Crystal record: TaRuAgNi (Pmmm)

This crystal was modelled from TaRuPtNi (Pmmm) by replacing Pt by Ag.

We optimised the atoms and lattice with plane-wave r2SCAN in our DFT code, keeping the symmetry. For comparison we relaxed it with PBEsol (our DFT code).

Computing times, on virtual CPUs of a shared AMD EPYC server
Method | k-points | One run
r2SCAN (our DFT code) | 10×10×10 | 58 s on 1 CPU
PBEsol (our DFT code) | 10×10×10 | 50 s on 1 CPU
SCAN (GPAW) | 10×10×10 | not given
HSE06 (our DFT code) | 8×8×8 | 53 s on 4 CPUs
HISS (our DFT code) | 8×8×8 | 56 s on 4 CPUs
One run is the wall time to compute the 4-atom cell from scratch, at fixed geometry with those k-points, plus any analysis of its bands, orbitals and charges, which differs between methods.

The properties listed below are for a state with no moment on Ni. The plasma energy is the unscreened one, from the bands' slopes on the Fermi surface, which was sampled on a fine grid of its own, and not on the k-mesh. It is not the plasmon's energy, which is shifted by transitions between bands. Among metals that have been measured, Drude fits to optical data mostly come within 10% of such values for simple and noble metals. They are up to about 40% lower for transition metals and their compounds, and lower still for strongly correlated ones. The mean over directions is a root mean square. Spin-orbit coupling can matter with Ta: in tests on metals with 5d elements, it lowered the plasma energy by 5% typically and 17% at most. The resistivity is only the part that phonons cause in a perfect, ordered crystal, by the Boltzmann equation with harmonic phonons and no thermal expansion. In tests, half of 74 compounds measured 1.1 to 2 times r2SCAN's value, or 1.2 to 2.1 times PBEsol's, in part from their defects. A quarter measured more, carbides often several times as much, and a few about a third less than was computed. Spin-orbit coupling is left out, and can matter with Ta: in tests with Ta, W, Re, Ir and Pt, leaving it out put the resistivity 4 to 36% low. The mean over directions is the inverse of the mean conductivity, and is near a polycrystal's value.

data_TaRuAgNi
_symmetry_space_group_name_H-M 'Pmmm'
_symmetry_Int_Tables_number 47
_cell_length_a 3.541
_cell_length_b 3.865
_cell_length_c 4.207
_cell_angle_alpha 90
_cell_angle_beta 90
_cell_angle_gamma 90
loop_
_atom_site_label
_atom_site_fract_x
_atom_site_fract_y
_atom_site_fract_z
Ni1 0.5 0 0.5
Ru1 0.5 0.5 0
Ta1 0 0 0
Ag1 0 0.5 0.5

At 0 K, r2SCAN finds no imaginary vibration in a supercell of 192 atoms.

Property | Method and value
Formation energy (eV/atom) | r2SCAN gives −0.006, PBEsol gives −0.044
Volume per atom (Å³) | r2SCAN gives 14.39, PBEsol gives 14.18
Resistivity from phonons at 300 K (mean over directions), in μΩ cm | r2SCAN gives 14.6, PBEsol gives 13.8
Drude plasma energy (mean over directions), in eV | r2SCAN gives 2.69, PBEsol gives 2.70

It has no band gap in r2SCAN. It has none in HSE06 or HISS either.